TaSiGe2 (Pmm2)

TaSiGe2 was built from SnSiGe2 (Pmm2; itself made from Si by substitution) by replacing Sn by Ta.

r2SCAN: meta-GGA DFT (VASP), gave the structure
PBEsol: plane-wave DFT (VASP), relaxed for itself

Computing times, on virtual CPUs of a shared server
Method | k-points | One run
r2SCAN (VASP) | 8×8×2 | not given
r2SCAN (GPAW) | 8×8×2 | 6.7 min on 8 CPUs
PBEsol (VASP) | 8×8×2 | not given
TPSS (VASP) | 8×8×2 | not given
One run is the wall time to compute the 12-atom cell from scratch, at fixed geometry with those k-points, plus any analysis of its bands, orbitals and charges, which differs between methods.

A machine-learned potential finds that this structure, once disturbed, distorts and gains at least 507 meV per atom. The density of states is a broadened average over interpolated bands, and can be 20% or more from the value at the Fermi level itself.

Property | Method and value
Formation energy (eV/atom) | r2SCAN gives 0.616, PBEsol gives 0.658
Volume per atom (Å³) | r2SCAN gives 23.51, PBEsol gives 23.14
Density of states within 0.4 eV of E_F (states/eV per atom) | r2SCAN gives 0.60, PBEsol gives 0.66

It has no band gap in r2SCAN, and the states at the Fermi level are mainly Ta d. The machine-learned potential SevenNet-l3i5 has no result, as its cell changes shape by over a third as it relaxes.

In r2SCAN it is unstable against its elements.

data_TaSiGe2
_symmetry_space_group_name_H-M 'Pmm2'
_symmetry_Int_Tables_number 25
_cell_length_a 3.967
_cell_length_b 3.981
_cell_length_c 17.866
_cell_angle_alpha 90
_cell_angle_beta 90
_cell_angle_gamma 90
loop_
_atom_site_label
_atom_site_fract_x
_atom_site_fract_y
_atom_site_fract_z
Si1 0.5 0 0.2466
Si2 0 0.5 0.4174
Si3 0.5 0 0.9094
Ge1 0 0 0.1703
Ge2 0.5 0 0.5895
Ge3 0 0.5 0.7505
Ge4 0.5 0.5 0.6701
Ge5 0 0 0.8314
Ge6 0 0.5 0.085
Ta1 0.5 0.5 0.335
Ta2 0 0 0.4977
Ta3 0.5 0.5 0.9971